Relaxed structures: BaCaNb2O6

One point defect at a time was put into BaCaNb2O6: O vacancy (6-fold site); O interstitial. The perfect cell has 30 atoms. Its lattice was held, and the atoms relaxed.

A neutral O vacancy (6-fold site) in BaCaNb2O6 (Amm2), 30-atom cell, relaxed in PBE (VASP):
{"group": "Amm2", "cell": {"a": 8.144, "b": 17.207, "c": 5.795}, "sites": [["Ba", "2a", 0, 0, 0.0096], ["Ba", "4d", 0, 0.1674, 0.5113], ["Ca", "2b", 0.5, 0, 0.9438], ["Ca", "4e", 0.5, 0.1705, 0.4524], ["Nb", "4c", 0.2547, 0, 0.5082], ["Nb", "8f", 0.2563, 0.1655, 0.0091], ["O", "2b", 0.5, 0, 0.5185], ["O", "4d", 0, 0.1709, 0.0078], ["O", "4e", 0.5, 0.159, 0.02], ["O", "8f", 0.2508, 0.0842, 0.265], ["O", "8f", 0.2534, 0.0821, 0.7634], ["O", "8f", 0.2705, 0.25, 0.2608]]}

A neutral O interstitial in BaCaNb2O6 (Amm2), 30-atom cell, relaxed in PBE (VASP):
31
Lattice="0 0 -5.7946 8.1443 0 0 0 -8.6037 2.8973" pbc="T T T"
Ba 4.009 0 -5.667
Ca 0.107 0 -5.452
O 6.089 -1.396 -4.405
O 1.998 -1.431 -4.307
O 6.191 -4.113 -4.23
Ca 7.915 -2.95 -3.071
O 8.133 0 -3.025
O 4.051 -5.754 -2.946
Nb 6.127 -5.834 -2.922
Nb 1.955 -5.736 -2.897
Ba 4.026 -2.905 -2.934
O 8.113 -5.82 -2.825
Nb 1.981 0 -2.817
O 4.095 0 -2.714
Nb 6.161 0 -2.673
O 6.182 -2.031 -1.938
O 6.089 -7.208 -1.508
O 1.998 -7.173 -1.41
O 1.899 -4.289 -1.445
O 1.926 -1.414 -1.406
O 6.191 -4.49 -1.332
O 6.42 0 -0.804
Ca 7.915 -5.654 -0.174
Ba 4.026 -5.699 -0.037
Nb 1.955 -2.868 0
O 4.051 -2.849 -0.049
Nb 6.127 -2.77 -0.024
O 8.113 -2.784 0.072
O 6.182 -6.573 0.959
O 1.926 -7.19 1.491
O 1.899 -4.315 1.452
